Crystal record: AgAlMo2O8 (P2)

The starting structure is that of FeWO4 (P2/c), with Fe replaced by equal parts of Ag and Al and W replaced by Mo in one ordered arrangement.

Method
The geometry is from PBE (VASP, 520 eV cutoff) under symmetry constraints. Single-point runs followed with the hybrid HSE06@PBE (GPAW) and r2SCAN (VASP). Values from the machine-learned potential MACE-MPA-0 follow a separate relaxation.

Computing times, on virtual CPUs of a shared server
Method | k-points | One run
PBE (VASP) | 6×5×5 | not given
r2SCAN (VASP) | 6×5×5 | not given
HSE06@PBE (GPAW) | 3×3×3 | 2.8 min on 4 CPUs
MACE-MPA-0 | n/a | under 1 s on 1 CPU
One run is the wall time to compute the 12-atom cell from scratch, at fixed geometry with those k-points, plus any analysis of its bands, orbitals and charges, which differs between methods.

The HSE06@PBE k-mesh misses a band edge, which was reached by a step of 0.12 eV along the PBE bands.

Structure
data_AgAlMo2O8
_symmetry_space_group_name_H-M 'P2'
_symmetry_Int_Tables_number 3
_cell_length_a 4.727
_cell_length_b 5.821
_cell_length_c 5.004
_cell_angle_alpha 90
_cell_angle_beta 90.36
_cell_angle_gamma 90
loop_
_atom_site_label
_atom_site_fract_x
_atom_site_fract_y
_atom_site_fract_z
O1 0.2407 0.3921 0.3877
O2 0.7546 0.6451 0.1818
O3 0.2533 0.8684 0.3142
O4 0.6807 0.0946 0.1905
Al1 0 0.6725 0.5
Mo1 0.5 0.1876 0.5
Mo2 0.5 0.8185 0
Ag1 0 0.3211 0

Al has 6 O at 1.90 to 2.07 Å; Ag has 6 O at 2.22 to 2.40 Å; Mo has 6 O at 1.80 to 2.38 Å.

Stability
At 0 K, MACE-MPA-0 finds it unstable, with imaginary vibration at the zone centre (down to 45i cm⁻¹).

Properties
Property | Method and value
Band gap (eV) | PBE gives 1.03, HSE06@PBE gives 2.74, r2SCAN gives 1.15
Formation energy (eV/atom) | PBE gives −1.884
Volume per atom (Å³) | PBE gives 11.47, MACE-MPA-0 gives 11.73

In PBE the gap is indirect; the valence edge is mainly Ag d and O p; the conduction edge is mainly Mo d.